Relaxed structures: NaLa2IrO6

One point defect at a time was put into NaLa2IrO6: O vacancy (site 3 of 3); Li interstitial. The perfect cell has 40 atoms. Its lattice was held, and the atoms relaxed.

NaLa2IrO6 (P21/c), spin-polarized, relaxed in r2SCAN:
{"group": "P2_1/c", "cell": {"a": 5.588, "b": 5.925, "c": 9.693, "beta": 123.54}, "sites": [["Ir", "2d", 0.5, 0, 0.5], ["La", "4e", 0.2294, 0.0663, 0.7442], ["Na", "2a", 0, 0, 0], ["O", "4e", 0.1557, 0.1762, 0.4493], ["O", "4e", 0.2796, 0.7246, 0.4438], ["O", "4e", 0.367, 0.0396, 0.2637]]}

NaLa2IrO6 (P21/c), spin-polarized, relaxed in PBEsol:
{"group": "P2_1/c", "cell": {"a": 5.542, "b": 5.949, "c": 9.67, "beta": 124.42}, "sites": [["Ir", "2d", 0.5, 0, 0.5], ["La", "4e", 0.2288, 0.0701, 0.7479], ["Na", "2a", 0, 0, 0], ["O", "4e", 0.1581, 0.1753, 0.4507], ["O", "4e", 0.2716, 0.7198, 0.4378], ["O", "4e", 0.3762, 0.0415, 0.267]]}

A neutral O vacancy (site 3 of 3) in NaLa2IrO6 (P21/c), 40-atom cell, spin-polarized, relaxed in r2SCAN:
39
Lattice="5.5876 5.9248 0.0599 -5.5876 5.9248 -0.0599 -5.4413 0 8.0215" pbc="T T T"
Ir -2.797 2.958 0.019
O -1.167 1.9 0.42
O 3.719 4.636 0.372
O -1.22 7.787 0.398
O -1.853 4.559 0.602
O -3.452 2.672 1.855
O -3.129 8.985 1.87
La -0.142 9.341 1.933
La -0.005 3.309 2.02
O -4.868 5.796 2.078
La 2.856 6.259 2.053
O 0.537 5.644 2.155
La -2.525 6.32 2.164
O -6.457 7.584 3.551
O -0.843 7.608 3.588
O -1.512 10.806 3.589
O -1.627 4.815 3.799
Na -2.786 2.94 3.92
Ir -5.479 5.963 3.981
Na -2.682 8.896 4.017
Ir 0.07 5.88 4.063
O -3.818 0.991 4.305
O -4.527 4.333 4.485
O -3.843 7.026 4.458
O -4.574 10.105 4.45
La -8.367 5.457 5.815
La -5.467 2.566 5.91
O -0.475 6.12 5.937
O -6.096 6.18 5.881
La -2.795 5.561 6.081
La -5.275 8.433 6.074
O -2.113 9.086 6.172
O -3.524 1.438 7.187
O -4.324 3.977 7.546
O -3.635 7.235 7.532
O -4.293 9.917 7.653
Na -10.982 5.956 7.948
Ir -2.719 2.901 8.019
Na -5.503 5.872 8.015

A neutral O vacancy (site 3 of 3) in NaLa2IrO6 (P21/c), 40-atom cell, spin-polarized, relaxed in PBEsol:
39
Lattice="5.5419 5.9492 0.0055 -5.5419 5.9492 -0.0055 -5.4742 0 7.9718" pbc="T T T"
Ir 2.745 8.911 0.055
O 3.678 4.661 0.339
O -1.18 1.899 0.45
O -1.2 7.823 0.382
O -1.876 4.606 0.633
O -3.475 2.656 1.847
O -3.099 9.037 1.884
La -0.182 9.397 1.912
La -0.029 3.341 1.986
La 2.834 6.303 1.994
O 0.533 5.661 2.127
O -4.829 5.786 2.116
La -2.509 6.369 2.137
O -0.89 1.684 3.531
O -0.853 7.649 3.526
O -1.542 10.853 3.576
O -1.631 4.853 3.748
Na -2.779 2.952 3.911
Ir 0.037 5.914 4.01
Ir -5.463 5.977 3.982
Na -2.699 8.928 4.005
O -3.831 0.989 4.281
O -3.835 7.043 4.433
O -4.515 4.31 4.506
O -4.586 10.155 4.47
La -8.363 5.474 5.845
O -6.109 6.198 5.842
La -5.476 2.59 5.874
O -0.548 6.187 5.858
La -2.836 5.537 6.045
La -5.265 8.434 6.025
O -2.155 9.154 6.144
O -3.562 1.452 7.087
O -4.412 3.973 7.536
O -3.666 7.224 7.453
O -4.346 9.97 7.585
Ir -2.784 2.911 7.946
Na -5.427 0.042 7.958
Na -5.54 5.894 7.965

A neutral Li interstitial in NaLa2IrO6 (P21/c), 40-atom cell, spin-polarized, relaxed in r2SCAN:
41
Lattice="5.5876 5.9248 0.0599 -5.5876 5.9248 -0.0599 -5.4413 0 8.0215" pbc="T T T"
Ir 2.761 2.974 0.049
Na 0.031 5.975 0.079
O -1.103 1.939 0.304
O -1.174 7.848 0.38
O 3.679 4.63 0.472
O -1.845 4.696 0.452
O -3.355 2.851 1.874
La -0.11 3.353 1.884
La 3.082 6.543 1.91
O -5.088 5.759 2.04
La -2.74 6.332 2.006
O -3.332 8.7 1.96
La -0.107 9.301 1.965
O 0.93 5.537 2.216
Li -3.384 10.255 3.035
O -0.834 7.517 3.422
O -1.435 4.846 3.543
O -0.886 1.67 3.563
O -1.689 10.815 3.564
Na -2.744 2.985 4.012
Ir -5.577 5.92 3.959
Ir 0.122 5.889 4.032
Na -2.578 8.594 4.217
O -3.929 1.034 4.445
O -4.659 4.268 4.387
O -3.903 6.891 4.38
O -4.464 10.14 4.542
O -6.037 6.154 5.885
O -0.604 6.187 5.866
La -5.351 2.549 6.042
La -8.315 5.519 5.985
La -2.862 5.519 6.047
La -5.429 8.514 6.06
O -2.173 3.178 6.151
O -2.014 9.172 6.186
O -4.339 4.017 7.635
O -9.202 7.248 7.578
O -3.581 7.274 7.573
O -4.319 9.959 7.643
Ir -8.233 3.026 7.984
Na 0.129 5.899 7.993

A neutral Li interstitial in NaLa2IrO6 (P21/c), 40-atom cell, spin-polarized, relaxed in PBEsol:
41
Lattice="5.5419 5.9492 0.0055 -5.5419 5.9492 -0.0055 -5.4742 0 7.9718" pbc="T T T"
Ir 2.745 2.988 0.044
Na 0.039 6.008 0.093
O -1.109 1.955 0.316
O -1.155 7.901 0.379
O -1.849 4.728 0.466
O 3.66 4.673 0.482
O -3.361 2.835 1.847
La -0.178 3.41 1.9
La 3.072 6.571 1.867
La -2.756 6.37 1.976
O -3.346 8.744 1.97
La -0.123 9.367 1.963
O -5.062 5.757 2.072
O 0.911 5.579 2.193
Li -3.383 10.316 3.028
O -0.845 7.534 3.348
O -0.899 1.718 3.504
O -1.512 4.871 3.471
O -1.711 10.862 3.57
Na -2.767 2.995 3.983
Ir -5.569 5.938 3.968
Ir 0.07 5.924 3.974
Na -2.584 8.603 4.187
O -3.901 6.907 4.343
O -4.664 4.244 4.426
O -3.919 1.056 4.469
O -4.496 10.202 4.528
O -0.683 6.212 5.77
O -6.044 6.186 5.867
La -5.322 2.528 6.02
La -8.306 5.547 6
La -2.923 5.501 5.998
La -5.441 8.52 5.996
O -2.191 3.192 6.119
O -2.027 9.221 6.13
O -3.619 7.295 7.455
O -4.368 4.021 7.616
O -9.196 7.244 7.563
O -4.353 9.994 7.558
Ir -8.246 3.035 7.938
Na 0.042 5.917 7.877
